Relaxed structures: KBiHf2O6

In KBiHf2O6 at 8 GPa, every Hf atom was replaced by Ti, Zr or Sn. Each began in the structure of KBiHf2O6, and the atoms and the lattice relaxed at 8 GPa within its symmetry.

KBiTi2O6 (Amm2), at 8 GPa, relaxed in PBEsol (VASP):
{"group": "Amm2", "cell": {"a": 7.695, "b": 5.427, "c": 5.509}, "sites": [["Bi", "2a", 0, 0, 0.9394], ["K", "2b", 0.5, 0, 0.0024], ["O", "2a", 0, 0, 0.536], ["O", "2b", 0.5, 0, 0.5103], ["O", "8f", 0.233, 0.2429, 0.7722], ["Ti", "4c", 0.2578, 0, 0.4906]]}

KBiZr2O6 (Amm2), at 8 GPa, relaxed in PBEsol (VASP):
{"group": "Amm2", "cell": {"a": 8.19, "b": 5.716, "c": 5.811}, "sites": [["Bi", "2a", 0, 0, 0.9146], ["K", "2b", 0.5, 0, 0.9931], ["O", "2a", 0, 0, 0.5403], ["O", "2b", 0.5, 0, 0.5086], ["O", "8f", 0.2238, 0.2323, 0.7776], ["Zr", "4c", 0.2552, 0, 0.4955]]}

KBiSn2O6 (Amm2), at 8 GPa, relaxed in PBEsol (VASP):
{"group": "Amm2", "cell": {"a": 8.037, "b": 5.644, "c": 5.717}, "sites": [["Bi", "2a", 0, 0, 0.9298], ["K", "2b", 0.5, 0, 0], ["O", "2a", 0, 0, 0.5386], ["O", "2b", 0.5, 0, 0.4991], ["O", "8f", 0.2227, 0.2353, 0.7721], ["Sn", "4c", 0.2551, 0, 0.5008]]}
